Magnetic moments of Gd2Y6Rh5C12 (C2/m)

The starting structure is that of Y8Rh5C12 (C2/m), with the Y on one of its sites replaced by Gd.

VASP relaxed the atoms and the lattice in PBE+U, with PBE PAW potentials (C, Y_sv, Rh_pv, Gd), a 520 eV cutoff, Gaussian smearing of 0.1 eV, U = 6 eV on Gd f and 7×4×7 k-points along the computed cell's own vectors. The spins are collinear and spin–orbit coupling is left out, so no moment has an orbital part. An atom's moment is the part within a sphere round it, so the atoms' moments needn't add up to the cell's. In a test, a search of spin orders like the one below ended with antiparallel spins for three in four known antiferromagnets, and with parallel ones for seven in eight ferromagnets.

Computing times, on virtual CPUs of a shared Intel Xeon server
Method | k-points | Work | Runs | Total CPU time
PBE+U (VASP) | 7×4×7 | 1 cell of 25 atoms, relaxed | 7 | 62 h
A total includes any relaxation, mostly from another method's geometry, and further runs for band edges, spin states, other properties or references, whose cells and meshes can differ.

The PBE+U formation energy is against the pure elements, each relaxed by the same method, and has no fitted corrections. In a test on known compounds, such values lay typically 0.05 eV per atom from measured enthalpies, and over 0.18 in one case of ten. It doesn't show whether the crystal is stable against other compounds.

The crystal is monoclinic (C2/m). Its 25-atom cell in POSCAR format:
Gd2Y6Rh5C12
1.0
0 3.592 0
-0.4824 0 7.4208
13.9812 -1.796 0.0199
C Y Rh Gd
12 6 5 2
Direct
0.9771 0.2441 0.9543
0.0229 0.7559 0.0457
0.9518 0.3853 0.9036
0.0482 0.6147 0.0964
0.8324 0.6508 0.6648
0.1676 0.3492 0.3352
0.7843 0.6303 0.5686
0.2157 0.3697 0.4314
0.8419 0.1172 0.6838
0.1581 0.8828 0.3162
0.7941 0.1332 0.5881
0.2059 0.8668 0.4119
0.6999 0.6089 0.3998
0.3001 0.3911 0.6002
0.5873 0.8266 0.1747
0.4127 0.1734 0.8253
0.5463 0.2924 0.0926
0.4537 0.7076 0.9074
0 0 0
0.8914 0.5124 0.7828
0.1086 0.4876 0.2172
0.8833 0.8746 0.7667
0.1167 0.1254 0.2333
0.7061 0.1194 0.4121
0.2939 0.8806 0.5879

Spin moments in μB, in the same order of atoms:
PBE+U: 0.00 0.00 0.00 0.00 0.00 0.00 0.01 −0.01 0.00 0.00 −0.01 0.01 0.00 0.00 0.00 0.00 0.00 0.00 0.00 0.00 0.00 0.01 −0.01 6.88 −6.88

Property | Method and value
Net spin moment of the 25-atom cell | PBE+U gives 0.00 μB
Formation energy | PBE+U gives −0.381 eV/atom
Volume | PBE+U gives 14.91 Å³ per atom

In PBE+U the state given has antiparallel spins that cancel, and no gap or one of under 0.1 eV. Its spins started with sizes of 7 μB on Gd. The crystal was first relaxed from a start with parallel spins, and one other pattern of signs was then tried at that geometry. That lay 2 meV per atom of Gd below the first state, so it was relaxed in its turn and is the one given. The first had parallel spins, with a net moment of 14.13 μB for this cell. So small a difference leaves the true order open. The relaxation kept the symmetry of the atoms and their starting spins. Any distortions of under 0.02 Å were then averaged out.